Relaxed structures: O

In pure O, every O atom was replaced by S or Se. Each began in the structure of O, and the atoms and the lattice relaxed within its symmetry.

O (P42/mnm), spin-polarized, relaxed in r2SCAN+D3(BJ) (our DFT code) (doubtful):
{"group": "P4_2/mnm", "cell": {"a": 4.561, "c": 3.45}, "sites": [["O", "4g", 0.0934, 0.0934, 0.5]]}

O (P42/mnm), spin-polarized, relaxed in rVV10 (our DFT code):
{"group": "P4_2/mnm", "cell": {"a": 4.486, "c": 3.471}, "sites": [["O", "4g", 0.0967, 0.0967, 0.5]]}

O (P42/mnm), spin-polarized, relaxed in HSE06+D3(BJ) (our DFT code):
{"group": "P4_2/mnm", "cell": {"a": 4.707, "c": 3.811}, "sites": [["O", "4g", 0.0894, 0.0894, 0.5]]}

S (P42/mnm), unstable to distortion according to a learned potential, relaxed in r2SCAN+D3(BJ) (our DFT code):
{"group": "P4_2/mnm", "cell": {"a": 5.611, "c": 2.936}, "sites": [["S", "4g", 0.1187, 0.1187, 0.5]]}

S (P42/mnm), unstable to distortion according to a learned potential, relaxed in rVV10 (our DFT code):
{"group": "P4_2/mnm", "cell": {"a": 5.646, "c": 2.99}, "sites": [["S", "4g", 0.1196, 0.1196, 0.5]]}

S (P42/mnm), unstable to distortion according to a learned potential, relaxed in LDA (GPAW):
{"group": "P4_2/mnm", "cell": {"a": 5.334, "c": 2.861}, "sites": [["S", "4g", 0.1255, 0.1255, 0.5]]}

S (P42/mnm), unstable to distortion according to a learned potential, relaxed in r2SCAN+rVV10 (VASP):
{"group": "P4_2/mnm", "cell": {"a": 5.591, "c": 2.935}, "sites": [["S", "4g", 0.1188, 0.1188, 0.5]]}

S (P42/mnm), unstable to distortion according to a learned potential, relaxed in SCAN+rVV10 (VASP):
{"group": "P4_2/mnm", "cell": {"a": 5.59, "c": 2.933}, "sites": [["S", "4g", 0.1186, 0.1186, 0.5]]}

S (P42/mnm), unstable to distortion according to a learned potential, relaxed in HSE06+D3(BJ) (our DFT code):
{"group": "P4_2/mnm", "cell": {"a": 5.486, "c": 2.866}, "sites": [["S", "4g", 0.1206, 0.1206, 0.5]]}

Se (P42/mnm), unstable to distortion according to a learned potential, relaxed in rVV10 (our DFT code) (doubtful: the k-mesh, or the interpolation on it, may be too coarse):
{"group": "P4_2/mnm", "cell": {"a": 5.619, "c": 3.451}, "sites": [["Se", "4g", 0.1414, 0.1414, 0.5]]}

Se (P42/mnm), unstable to distortion according to a learned potential, relaxed in HSE06+D3(BJ) (our DFT code) (doubtful: the k-mesh, or the interpolation on it, may be too coarse):
{"group": "P4_2/mnm", "cell": {"a": 5.323, "c": 3.285}, "sites": [["Se", "4g", 0.1459, 0.1459, 0.5]]}
